Relaxed structures: ZrSiO4

In ZrSiO4, every Zr atom was replaced by Ti, Ge or Hf. Each began in the structure of ZrSiO4, and the atoms and the lattice relaxed within its symmetry.

ZrSiO4 (F-43m), relaxed in MS2 (GPAW):
{"group": "F-43m", "cell": {"a": 8.253}, "sites": [["O", "16e", 0.1142, 0.1142, 0.6142], ["Si", "4b", 0, 0, 0.5], ["Zr", "4d", 0.25, 0.25, 0.75]]}

TiSiO4 (F-43m), relaxed in MS2 (GPAW):
{"group": "F-43m", "cell": {"a": 7.932}, "sites": [["O", "16e", 0.1186, 0.1186, 0.6186], ["Si", "4b", 0, 0, 0.5], ["Ti", "4d", 0.25, 0.25, 0.75]]}

GeSiO4 (F-43m), unstable to distortion according to a learned potential, relaxed in PBE (VASP):
{"group": "F-43m", "cell": {"a": 7.724}, "sites": [["Ge", "4d", 0.25, 0.25, 0.75], ["O", "16e", 0.1208, 0.1208, 0.6208], ["Si", "4b", 0, 0, 0.5]]}

GeSiO4 (F-43m), unstable to distortion according to a learned potential, relaxed in MS2 (GPAW):
{"group": "F-43m", "cell": {"a": 7.722}, "sites": [["Ge", "4d", 0.25, 0.25, 0.75], ["O", "16e", 0.1207, 0.1207, 0.6207], ["Si", "4b", 0, 0, 0.5]]}

HfSiO4 (F-43m), relaxed in MS2 (GPAW):
{"group": "F-43m", "cell": {"a": 8.235}, "sites": [["Hf", "4d", 0.25, 0.25, 0.75], ["O", "16e", 0.1143, 0.1143, 0.6143], ["Si", "4b", 0, 0, 0.5]]}

GeSiO4 (F-43m), held on the lattice of ZrSiO4, relaxed in PBE (VASP):
{"group": "F-43m", "cell": {"a": 8.293}, "sites": [["Ge", "4d", 0.25, 0.25, 0.75], ["O", "16e", 0.12, 0.12, 0.62], ["Si", "4b", 0, 0, 0.5]]}

GeSiO4 (F-43m), held on the lattice of ZrSiO4, relaxed in MS2 (GPAW):
{"group": "F-43m", "cell": {"a": 8.253}, "sites": [["Ge", "4d", 0.25, 0.25, 0.75], ["O", "16e", 0.1203, 0.1203, 0.6203], ["Si", "4b", 0, 0, 0.5]]}
